Hexagonal Tm2Co6Ge3 from first principles

The starting structure is that of Sm2Zn6Ge3 (P-62m), with Sm replaced by Tm, and Zn replaced by Co.

VASP relaxed the atoms and the lattice in PBE, with PBE PAW potentials (Co, Ge_d, Tm_3), a 520 eV cutoff, Gaussian smearing of 0.1 eV and 5×5×7 k-points along the computed cell's own vectors. The spins are collinear and spin–orbit coupling is left out, so no moment has an orbital part. An atom's moment is the part within a sphere round it, so the atoms' moments needn't add up to the cell's. In a test, such moments on V to Ni lay typically 0.2 to 0.4 μB from measured ordered moments. In a test, a search of spin orders like the one below ended with antiparallel spins for three in four known antiferromagnets, and with parallel ones for seven in eight ferromagnets.

Computing times, on virtual CPUs of a shared Intel Xeon server
Method | k-points | Work | Runs | Total CPU time
PBE (VASP) | 5×5×7 | 1 cell of 11 atoms, relaxed | 7 | 24 h
A total includes any relaxation, mostly from another method's geometry, and further runs for band edges, spin states, other properties or references, whose cells and meshes can differ.

The 4f electrons of Tm are frozen in the core, as in Tm³⁺, so no computed moment includes theirs. By Hund's rules the free ion has 7 μB, from spin and orbit together, and a crystal's field can lower that. The PBE formation energy is against the pure elements, each relaxed by the same method, and has no fitted corrections. In a test on known compounds, such values lay typically 0.05 eV per atom from measured enthalpies, and over 0.18 in one case of ten. It doesn't show whether the crystal is stable against other compounds.

Net spin moment of the 11-atom cell, without the 4f electrons of Tm: PBE gives 5.44 μB
Formation energy: PBE gives −0.340 eV/atom
Volume: PBE gives 14.86 Å³ per atom

In PBE the state given has parallel spins, and no gap or one of under 0.1 eV. Its spins started with sizes of 2.5 μB on Co. The crystal was first relaxed from a start with parallel spins, and two other patterns of signs were then tried at that geometry. The first state is the one given. The nearest other had antiparallel spins that cancel, and lay within 1 meV per atom of Co of it, above or below. So small a difference leaves the true order open. The relaxation kept the symmetry of the atoms and their starting spins. Any distortions of under 0.02 Å were then averaged out.

The crystal is hexagonal (P-62m). Its 11-atom cell in POSCAR format:
Tm2Co6Ge3
1.0
6.8703 0 0
-3.4351 5.9498 0
0 0 3.9986
Co Ge Tm
6 3 2
Direct
0.7427 0 0.5
0 0.7427 0.5
0.1939 0 0
0.8061 0.8061 0
0.2573 0.2573 0.5
0 0.1939 0
0.3943 0 0.5
0.6057 0.6057 0.5
0 0.3943 0.5
0.6667 0.3333 0
0.3333 0.6667 0

Spin moments in μB, without the 4f electrons of Tm, in the same order of atoms:
PBE: 0.75 0.75 1.18 1.18 0.75 1.18 −0.04 −0.04 −0.04 −0.07 −0.07